Monoclinic Ag4TeSe2S3 from first principles

This crystal was built from Ag4TeSe5 (I4/m) by replacing 60% of the Se by S in an ordered pattern.

The geometry is from r2SCAN (VASP, 450 eV cutoff) under symmetry constraints. Values from PBEsol (VASP) and the machine-learned potential PET-OMat-S follow a separate relaxation.

Computing times, on virtual CPUs of a shared Intel Xeon server
Method | k-points | One run
r2SCAN (VASP) | 7×7×7 | 3.2 min on 6 CPUs
PBEsol (VASP) | 7×7×7 | 4 min on 2 CPUs
LAK (VASP) | 7×7×7 | 3.1 min on 12 CPUs
HSE06 (VASP) | 6×6×6 | 64 min on 16 CPUs
PET-OMat-S | n/a | under 1 s on 1 CPU
One run is the wall time to compute the 10-atom cell from scratch, at fixed geometry with those k-points, plus any analysis of its bands, orbitals and charges, which differs between methods. HSE06 (VASP) takes its exact exchange from every second k-point along each axis.

A machine-learned potential finds that this structure, once disturbed, distorts and gains at least 7 meV per atom. The formation energy's elemental references include the S8 molecule. Optical values are for the mean permittivity over polarisations, from direct transitions, broadened by 0.1 eV or more, and lack excitons, local fields and phonons. They have a k-mesh of their own (10×10×10), which can leave them a few per cent off. Free electrons have Gaussian fillings of 0.2 eV here, and an assumed damping of 0.1 eV. In tests on known metals, the reflectance of orange or red light was typically 5 points off, but up to 30 in coloured ones such as copper and gold. In tests on known crystals, the index and extinction at 193 nm were typically 0.1 off, and at times 0.6.

data_Ag4TeSe2S3
_symmetry_space_group_name_H-M 'C2/m'
_symmetry_Int_Tables_number 12
_cell_length_a 12.268
_cell_length_b 5.393
_cell_length_c 8.681
_cell_angle_alpha 90
_cell_angle_beta 134.91
_cell_angle_gamma 90
loop_
_atom_site_label
_atom_site_fract_x
_atom_site_fract_y
_atom_site_fract_z
S1 0 0.5 0
Se1 0.3054 0 0.393
S2 0.0879 0 0.7974
Ag1 0.3923 0 0.1789
Ag2 0.1981 0 0.6002
Te1 0 0 0

Property | r2SCAN | PBEsol | PET-OMat-S
Formation energy (eV/atom) | −0.052 | −0.035 | 0.004
Volume per atom (Å³) | 20.34 | 19.41 | 20.70
Reflectance at 589 nm (%) | 42.9 | 56.1 | n/a
Refractive index at 589 nm | 2.89 | 2.65 | n/a
Extinction coefficient at 193 nm | 1.64 | 1.68 | n/a
Bulk modulus (GPa) | n/a | n/a | 66

It has no band gap in r2SCAN, and the states at the Fermi level are mainly Ag d, S p and Se p. It has none in HSE06 either. LAK in the program VASP disagrees on the volume per atom, giving 22.25 Å³.

At 0 K, PET-OMat-S finds it unstable, with imaginary vibration in a supercell of 80 atoms (down to 65i cm⁻¹).